Relaxed structures: HMnO2

Hydrostatic pressure was applied to HMnO2. The atoms and the lattice relaxed at each pressure.

HMnO2 (P21/c), spin-polarized, relaxed in PBE+U (SIESTA):
{"group": "P2_1/c", "cell": {"a": 5.315, "b": 5.37, "c": 5.346, "beta": 113.56}, "sites": [["H", "4e", 0.2275, 0.0177, 0.7643], ["Mn", "4e", 0.2604, 0.5077, 0.753], ["O", "4e", 0.1284, 0.1191, 0.8698], ["O", "4e", 0.3706, 0.6207, 0.1232]]}

HMnO2 (P21/c), at 4 GPa, spin-polarized, relaxed in r2SCAN (VASP):
{"group": "P2_1/c", "cell": {"a": 5.221, "b": 5.177, "c": 5.267, "beta": 113.94}, "sites": [["H", "4e", 0.2774, 0.5223, 0.233], ["Mn", "4e", 0.2371, 0.0092, 0.2466], ["O", "4e", 0.1283, 0.1296, 0.8797], ["O", "4e", 0.3724, 0.626, 0.13]]}

HMnO2 (P21/c), at 4 GPa, spin-polarized, relaxed in PBEsol (VASP):
{"group": "P2_1/c", "cell": {"a": 5.155, "b": 5.104, "c": 5.219, "beta": 113.99}, "sites": [["H", "4e", 0.2697, 0.5155, 0.7369], ["Mn", "4e", 0.2392, 0.0057, 0.746], ["O", "4e", 0.1297, 0.1305, 0.3755], ["O", "4e", 0.371, 0.6269, 0.6313]]}

HMnO2 (P21/c), at 4 GPa, spin-polarized, relaxed in PBE+U (SIESTA):
{"group": "P2_1/c", "cell": {"a": 5.258, "b": 5.283, "c": 5.29, "beta": 113.27}, "sites": [["H", "4e", 0.2316, 0.0148, 0.7618], ["Mn", "4e", 0.2586, 0.5058, 0.7525], ["O", "4e", 0.1298, 0.1215, 0.8688], ["O", "4e", 0.3692, 0.6226, 0.1249]]}

HMnO2 (P21/c), at 8 GPa, spin-polarized, relaxed in r2SCAN (VASP):
{"group": "P2_1/c", "cell": {"a": 5.174, "b": 5.115, "c": 5.225, "beta": 113.74}, "sites": [["H", "4e", 0.2744, 0.5204, 0.2343], ["Mn", "4e", 0.2384, 0.0078, 0.2467], ["O", "4e", 0.1297, 0.1308, 0.8785], ["O", "4e", 0.371, 0.6276, 0.1307]]}

HMnO2 (P21/c), at 8 GPa, spin-polarized, relaxed in PBEsol (VASP):
{"group": "P2_1/c", "cell": {"a": 5.108, "b": 5.033, "c": 5.178, "beta": 113.78}, "sites": [["H", "4e", 0.2667, 0.5135, 0.7389], ["Mn", "4e", 0.2407, 0.0046, 0.7466], ["O", "4e", 0.131, 0.1326, 0.374], ["O", "4e", 0.3699, 0.6296, 0.6322]]}

HMnO2 (P21/c), at 8 GPa, spin-polarized, relaxed in PBE+U (SIESTA):
{"group": "P2_1/c", "cell": {"a": 5.21, "b": 5.213, "c": 5.242, "beta": 113.1}, "sites": [["H", "4e", 0.2353, 0.0122, 0.7593], ["Mn", "4e", 0.2568, 0.5046, 0.7519], ["O", "4e", 0.1309, 0.1234, 0.8682], ["O", "4e", 0.3681, 0.6241, 0.1265]]}

HMnO2 (P21/c), at 16 GPa, spin-polarized, relaxed in r2SCAN (VASP):
{"group": "P2_1/c", "cell": {"a": 5.098, "b": 5.021, "c": 5.155, "beta": 113.49}, "sites": [["H", "4e", 0.2302, 0.0167, 0.7626], ["Mn", "4e", 0.2595, 0.5056, 0.7526], ["O", "4e", 0.1308, 0.1299, 0.8681], ["O", "4e", 0.3679, 0.6329, 0.1233]]}

HMnO2 (P21/c), at 16 GPa, spin-polarized, relaxed in PBEsol (VASP):
{"group": "P2_1/c", "cell": {"a": 5.031, "b": 4.913, "c": 5.11, "beta": 113.5}, "sites": [["H", "4e", 0.2391, 0.0089, 0.7572], ["Mn", "4e", 0.2563, 0.5026, 0.7524], ["O", "4e", 0.1316, 0.1344, 0.8666], ["O", "4e", 0.3672, 0.6364, 0.1293]]}

HMnO2 (P21/c), at 16 GPa, spin-polarized, relaxed in PBE+U (SIESTA):
{"group": "P2_1/c", "cell": {"a": 5.13, "b": 5.114, "c": 5.167, "beta": 112.93}, "sites": [["H", "4e", 0.2445, 0.0047, 0.7535], ["Mn", "4e", 0.2525, 0.5015, 0.7507], ["O", "4e", 0.133, 0.1258, 0.8683], ["O", "4e", 0.3665, 0.626, 0.1295]]}
